Relaxed structures: Hf2Zr2S5Te3

In Hf2Zr2S5Te3, a fraction x of the S atoms was replaced by Se. Every composition used one cell of 12 atoms with 5 of these sites, and the atoms and the lattice relaxed.

Hf2Zr2S5Te3 (Pm), relaxed in optPBE-vdW (VASP):
{"group": "Pm", "cell": {"a": 6.64, "b": 3.73, "c": 13.129, "beta": 94.38}, "sites": [["Hf", "1b", 0.005, 0.5, 0.7524], ["Hf", "1b", 0.0054, 0.5, 0.2441], ["S", "1a", 0.2118, 0, 0.8467], ["S", "1a", 0.2131, 0, 0.3364], ["S", "1a", 0.7858, 0, 0.1592], ["S", "1a", 0.8045, 0, 0.6584], ["S", "1b", 0.2218, 0.5, 0.0921], ["Te", "1b", 0.3035, 0.5, 0.5986], ["Te", "1b", 0.711, 0.5, 0.9047], ["Te", "1b", 0.7179, 0.5, 0.4039], ["Zr", "1a", 0.0067, 0, 0.0046], ["Zr", "1a", 0.0135, 0, 0.4989]]}

Hf2Zr2S5Te3 (Pm), relaxed in HSE06+D3(BJ) (our DFT code):
{"group": "Pm", "cell": {"a": 6.21, "b": 3.653, "c": 12.847, "beta": 93.38}, "sites": [["Hf", "1b", 0.0001, 0.5, 0.7522], ["Hf", "1b", 0.0093, 0.5, 0.2446], ["S", "1a", 0.2243, 0, 0.8435], ["S", "1a", 0.2302, 0, 0.336], ["S", "1a", 0.7741, 0, 0.1608], ["S", "1a", 0.7857, 0, 0.6591], ["S", "1b", 0.2397, 0.5, 0.0896], ["Te", "1b", 0.3145, 0.5, 0.5967], ["Te", "1b", 0.6968, 0.5, 0.9092], ["Te", "1b", 0.7046, 0.5, 0.405], ["Zr", "1a", 0.0087, 0, 0.0043], ["Zr", "1a", 0.0119, 0, 0.499]]}

Hf2Zr2S5Te3 (Pm), relaxed in LDA (SIESTA):
{"group": "Pm", "cell": {"a": 6.247, "b": 3.62, "c": 12.75, "beta": 93.46}, "sites": [["Hf", "1b", 0.001, 0.5, 0.7522], ["Hf", "1b", 0.0105, 0.5, 0.2438], ["S", "1a", 0.2226, 0, 0.844], ["S", "1a", 0.2301, 0, 0.3359], ["S", "1a", 0.7754, 0, 0.1619], ["S", "1a", 0.7874, 0, 0.6591], ["S", "1b", 0.2387, 0.5, 0.0899], ["Te", "1b", 0.316, 0.5, 0.5978], ["Te", "1b", 0.6932, 0.5, 0.9073], ["Te", "1b", 0.7045, 0.5, 0.4043], ["Zr", "1a", 0.0077, 0, 0.0051], ["Zr", "1a", 0.013, 0, 0.4987]]}

Hf2Zr2SeS4Te3 (Pm), relaxed in rVV10 (our DFT code):
{"group": "Pm", "cell": {"a": 6.481, "b": 3.756, "c": 13.205, "beta": 94.6}, "sites": [["Hf", "1b", 0.0001, 0.5, 0.752], ["Hf", "1b", 0.0049, 0.5, 0.2458], ["S", "1a", 0.2139, 0, 0.8446], ["S", "1a", 0.2155, 0, 0.3393], ["S", "1a", 0.7843, 0, 0.1582], ["S", "1a", 0.7941, 0, 0.6578], ["Se", "1b", 0.2596, 0.5, 0.094], ["Te", "1b", 0.3053, 0.5, 0.5984], ["Te", "1b", 0.7022, 0.5, 0.9051], ["Te", "1b", 0.706, 0.5, 0.4027], ["Zr", "1a", 0.0068, 0, 0.003], ["Zr", "1a", 0.0073, 0, 0.4992]]}

Hf2Zr2SeS4Te3 (Pm), relaxed in optPBE-vdW (VASP):
{"group": "Pm", "cell": {"a": 6.647, "b": 3.744, "c": 13.174, "beta": 94.78}, "sites": [["Hf", "1b", 0.0017, 0.5, 0.7518], ["Hf", "1b", 0.0038, 0.5, 0.2461], ["S", "1a", 0.2088, 0, 0.8451], ["S", "1a", 0.2095, 0, 0.3393], ["S", "1a", 0.7895, 0, 0.158], ["S", "1a", 0.8004, 0, 0.6577], ["Se", "1b", 0.2504, 0.5, 0.0946], ["Te", "1b", 0.2981, 0.5, 0.5988], ["Te", "1b", 0.7105, 0.5, 0.9038], ["Te", "1b", 0.714, 0.5, 0.4027], ["Zr", "1a", 0.0054, 0, 0.0029], ["Zr", "1a", 0.0077, 0, 0.4993]]}

Hf2Zr2SeS4Te3 (Pm), relaxed in HSE06+D3(BJ) (our DFT code):
{"group": "Pm", "cell": {"a": 6.196, "b": 3.691, "c": 12.854, "beta": 94.13}, "sites": [["Hf", "1b", 0.0048, 0.5, 0.2465], ["Hf", "1b", 0.9998, 0.5, 0.7514], ["S", "1a", 0.2228, 0, 0.8431], ["S", "1a", 0.2255, 0, 0.3385], ["S", "1a", 0.7757, 0, 0.1592], ["S", "1a", 0.7834, 0, 0.6586], ["Se", "1b", 0.2668, 0.5, 0.0925], ["Te", "1b", 0.3099, 0.5, 0.5967], ["Te", "1b", 0.6968, 0.5, 0.9072], ["Te", "1b", 0.7007, 0.5, 0.4042], ["Zr", "1a", 0.0068, 0, 0.4993], ["Zr", "1a", 0.007, 0, 0.0028]]}

Hf2Zr2Se3S2Te3 (Pm), relaxed in rVV10 (our DFT code):
{"group": "Pm", "cell": {"a": 6.52, "b": 3.825, "c": 13.349, "beta": 90.49}, "sites": [["Hf", "1b", 0.008, 0.5, 0.2412], ["Hf", "1b", 0.9956, 0.5, 0.7533], ["S", "1a", 0.7887, 0, 0.1686], ["S", "1b", 0.2229, 0.5, 0.0825], ["Se", "1a", 0.2364, 0, 0.8388], ["Se", "1a", 0.247, 0, 0.3293], ["Se", "1a", 0.7659, 0, 0.665], ["Te", "1b", 0.2909, 0.5, 0.5895], ["Te", "1b", 0.7088, 0.5, 0.9192], ["Te", "1b", 0.7207, 0.5, 0.4091], ["Zr", "1a", 0.0058, 0, 0.0065], ["Zr", "1a", 0.0093, 0, 0.4971]]}

Hf2Zr2Se3S2Te3 (Pm), relaxed in optPBE-vdW (VASP):
{"group": "Pm", "cell": {"a": 6.679, "b": 3.814, "c": 13.316, "beta": 90.55}, "sites": [["Hf", "1b", 0.006, 0.5, 0.2415], ["Hf", "1b", 0.9979, 0.5, 0.7529], ["S", "1a", 0.7932, 0, 0.1685], ["S", "1b", 0.2156, 0.5, 0.0832], ["Se", "1a", 0.2306, 0, 0.8391], ["Se", "1a", 0.239, 0, 0.329], ["Se", "1a", 0.7739, 0, 0.6651], ["Te", "1b", 0.2849, 0.5, 0.5892], ["Te", "1b", 0.7172, 0.5, 0.9182], ["Te", "1b", 0.7273, 0.5, 0.4097], ["Zr", "1a", 0.0049, 0, 0.0065], ["Zr", "1a", 0.0096, 0, 0.4971]]}

Hf2Zr2Se3S2Te3 (Pm), relaxed in r2SCAN+D3(BJ)-ATM (our DFT code):
{"group": "Pm", "cell": {"a": 6.562, "b": 3.806, "c": 13.231, "beta": 90.77}, "sites": [["Hf", "1b", 0.0062, 0.5, 0.242], ["Hf", "1b", 0.9985, 0.5, 0.7528], ["S", "1a", 0.7927, 0, 0.1684], ["S", "1b", 0.2154, 0.5, 0.0833], ["Se", "1a", 0.2302, 0, 0.8394], ["Se", "1a", 0.2394, 0, 0.3293], ["Se", "1a", 0.7744, 0, 0.6648], ["Te", "1b", 0.2854, 0.5, 0.5894], ["Te", "1b", 0.7164, 0.5, 0.9175], ["Te", "1b", 0.7277, 0.5, 0.4095], ["Zr", "1a", 0.0039, 0, 0.0064], ["Zr", "1a", 0.0098, 0, 0.4973]]}

Hf2Zr2Se3S2Te3 (Pm), relaxed in HSE06+D3(BJ) (our DFT code):
{"group": "Pm", "cell": {"a": 6.218, "b": 3.748, "c": 12.988, "beta": 90.63}, "sites": [["Hf", "1b", 0.0068, 0.5, 0.2422], ["Hf", "1b", 0.9958, 0.5, 0.7527], ["S", "1a", 0.779, 0, 0.1675], ["S", "1b", 0.2345, 0.5, 0.0834], ["Se", "1a", 0.2464, 0, 0.8375], ["Se", "1a", 0.2543, 0, 0.33], ["Se", "1a", 0.755, 0, 0.6653], ["Te", "1b", 0.2963, 0.5, 0.5886], ["Te", "1b", 0.7044, 0.5, 0.9199], ["Te", "1b", 0.712, 0.5, 0.4094], ["Zr", "1a", 0.0064, 0, 0.4976], ["Zr", "1a", 0.009, 0, 0.0061]]}

Hf2Zr2Se3S2Te3 (Pm), relaxed in LDA (SIESTA):
{"group": "Pm", "cell": {"a": 6.288, "b": 3.694, "c": 12.938, "beta": 90.13}, "sites": [["Hf", "1b", 0.0111, 0.5, 0.2404], ["Hf", "1b", 0.9948, 0.5, 0.7539], ["S", "1a", 0.782, 0, 0.1702], ["S", "1b", 0.2321, 0.5, 0.0815], ["Se", "1a", 0.2436, 0, 0.8375], ["Se", "1a", 0.2558, 0, 0.329], ["Se", "1a", 0.7568, 0, 0.6657], ["Te", "1b", 0.2975, 0.5, 0.5895], ["Te", "1b", 0.7002, 0.5, 0.9194], ["Te", "1b", 0.7135, 0.5, 0.4086], ["Zr", "1a", 0.0045, 0, 0.0072], ["Zr", "1a", 0.0082, 0, 0.4972]]}

Hf2Zr2Se4STe3 (Pm), relaxed in rVV10 (our DFT code):
{"group": "Pm", "cell": {"a": 6.504, "b": 3.845, "c": 13.407, "beta": 90.85}, "sites": [["Hf", "1b", 0.0011, 0.5, 0.7529], ["Hf", "1b", 0.0098, 0.5, 0.2429], ["S", "1b", 0.2207, 0.5, 0.0844], ["Se", "1a", 0.2405, 0, 0.8392], ["Se", "1a", 0.2457, 0, 0.3293], ["Se", "1a", 0.7577, 0, 0.1666], ["Se", "1a", 0.7707, 0, 0.6649], ["Te", "1b", 0.2951, 0.5, 0.5897], ["Te", "1b", 0.7134, 0.5, 0.9161], ["Te", "1b", 0.7239, 0.5, 0.4109], ["Zr", "1a", 0.0092, 0, 0.005], ["Zr", "1a", 0.0122, 0, 0.4982]]}

Hf2Zr2Se4STe3 (Pm), relaxed in optPBE-vdW (VASP):
{"group": "Pm", "cell": {"a": 6.67, "b": 3.835, "c": 13.374, "beta": 90.94}, "sites": [["Hf", "1b", 0.0036, 0.5, 0.7525], ["Hf", "1b", 0.0073, 0.5, 0.2433], ["S", "1b", 0.2124, 0.5, 0.085], ["Se", "1a", 0.2343, 0, 0.8397], ["Se", "1a", 0.2375, 0, 0.3291], ["Se", "1a", 0.7636, 0, 0.1666], ["Se", "1a", 0.7792, 0, 0.6649], ["Te", "1b", 0.2892, 0.5, 0.5895], ["Te", "1b", 0.7215, 0.5, 0.9148], ["Te", "1b", 0.731, 0.5, 0.4116], ["Zr", "1a", 0.0074, 0, 0.0048], ["Zr", "1a", 0.013, 0, 0.4982]]}

Hf2Zr2Se4STe3 (Pm), relaxed in HSE06+D3(BJ) (our DFT code):
{"group": "Pm", "cell": {"a": 6.208, "b": 3.762, "c": 13.041, "beta": 90.81}, "sites": [["Hf", "1b", 0, 0.5, 0.7523], ["Hf", "1b", 0.0096, 0.5, 0.2437], ["S", "1b", 0.2328, 0.5, 0.0845], ["Se", "1a", 0.2496, 0, 0.8375], ["Se", "1a", 0.2542, 0, 0.3301], ["Se", "1a", 0.7506, 0, 0.1661], ["Se", "1a", 0.759, 0, 0.6652], ["Te", "1b", 0.3, 0.5, 0.5887], ["Te", "1b", 0.708, 0.5, 0.9175], ["Te", "1b", 0.7153, 0.5, 0.4111], ["Zr", "1a", 0.0092, 0, 0.4986], ["Zr", "1a", 0.0118, 0, 0.0045]]}

Hf2Zr2Se5Te3 (Pm), relaxed in r2SCAN+D3(BJ) (our DFT code):
{"group": "Pm", "cell": {"a": 6.505, "b": 3.834, "c": 13.318, "beta": 91.5}, "sites": [["Hf", "1b", 0.0013, 0.5, 0.7516], ["Hf", "1b", 0.0047, 0.5, 0.2459], ["Se", "1a", 0.2334, 0, 0.8384], ["Se", "1a", 0.2359, 0, 0.3322], ["Se", "1a", 0.7649, 0, 0.1651], ["Se", "1a", 0.7739, 0, 0.6643], ["Se", "1b", 0.2421, 0.5, 0.0867], ["Te", "1b", 0.2869, 0.5, 0.5899], ["Te", "1b", 0.7188, 0.5, 0.9134], ["Te", "1b", 0.725, 0.5, 0.4107], ["Zr", "1a", 0.0054, 0, 0.003], ["Zr", "1a", 0.0076, 0, 0.4989]]}

Hf2Zr2Se5Te3 (Pm), relaxed in rVV10 (our DFT code):
{"group": "Pm", "cell": {"a": 6.512, "b": 3.86, "c": 13.456, "beta": 91.34}, "sites": [["Hf", "1b", 0.0059, 0.5, 0.2454], ["Hf", "1b", 0.9998, 0.5, 0.752], ["Se", "1a", 0.2382, 0, 0.8382], ["Se", "1a", 0.2409, 0, 0.3324], ["Se", "1a", 0.7601, 0, 0.1649], ["Se", "1a", 0.7681, 0, 0.6643], ["Se", "1b", 0.2489, 0.5, 0.0864], ["Te", "1b", 0.2909, 0.5, 0.5899], ["Te", "1b", 0.7138, 0.5, 0.9142], ["Te", "1b", 0.7196, 0.5, 0.4104], ["Zr", "1a", 0.0068, 0, 0.0031], ["Zr", "1a", 0.0069, 0, 0.4989]]}

Hf2Zr2Se5Te3 (Pm), relaxed in optPBE-vdW (VASP):
{"group": "Pm", "cell": {"a": 6.677, "b": 3.85, "c": 13.426, "beta": 91.46}, "sites": [["Hf", "1b", 0.0013, 0.5, 0.7517], ["Hf", "1b", 0.0046, 0.5, 0.2457], ["Se", "1a", 0.2315, 0, 0.8386], ["Se", "1a", 0.2335, 0, 0.3324], ["Se", "1a", 0.7668, 0, 0.1649], ["Se", "1a", 0.7761, 0, 0.6641], ["Se", "1b", 0.2399, 0.5, 0.0868], ["Te", "1b", 0.2845, 0.5, 0.59], ["Te", "1b", 0.7215, 0.5, 0.9132], ["Te", "1b", 0.7272, 0.5, 0.4107], ["Zr", "1a", 0.0054, 0, 0.003], ["Zr", "1a", 0.0076, 0, 0.4989]]}

Hf2Zr2Se5Te3 (Pm), relaxed in r2SCAN+D3(BJ)-ATM (our DFT code):
{"group": "Pm", "cell": {"a": 6.551, "b": 3.839, "c": 13.338, "beta": 91.57}, "sites": [["Hf", "1b", 0.0016, 0.5, 0.7516], ["Hf", "1b", 0.0045, 0.5, 0.246], ["Se", "1a", 0.2316, 0, 0.8387], ["Se", "1a", 0.2341, 0, 0.3323], ["Se", "1a", 0.7666, 0, 0.165], ["Se", "1a", 0.7762, 0, 0.664], ["Se", "1b", 0.2396, 0.5, 0.0867], ["Te", "1b", 0.2856, 0.5, 0.5901], ["Te", "1b", 0.7203, 0.5, 0.913], ["Te", "1b", 0.727, 0.5, 0.4107], ["Zr", "1a", 0.0048, 0, 0.003], ["Zr", "1a", 0.0082, 0, 0.499]]}

Hf2Zr2Se5Te3 (Pm), relaxed in HSE06+D3(BJ) (our DFT code):
{"group": "Pm", "cell": {"a": 6.225, "b": 3.772, "c": 13.078, "beta": 91.28}, "sites": [["Hf", "1b", 0.0057, 0.5, 0.246], ["Hf", "1b", 0.9995, 0.5, 0.7516], ["Se", "1a", 0.2472, 0, 0.8372], ["Se", "1a", 0.2497, 0, 0.3326], ["Se", "1a", 0.7522, 0, 0.1649], ["Se", "1a", 0.7578, 0, 0.6646], ["Se", "1b", 0.2581, 0.5, 0.0861], ["Te", "1b", 0.297, 0.5, 0.5891], ["Te", "1b", 0.7076, 0.5, 0.9152], ["Te", "1b", 0.7119, 0.5, 0.4108], ["Zr", "1a", 0.0055, 0, 0.4991], ["Zr", "1a", 0.0078, 0, 0.0029]]}
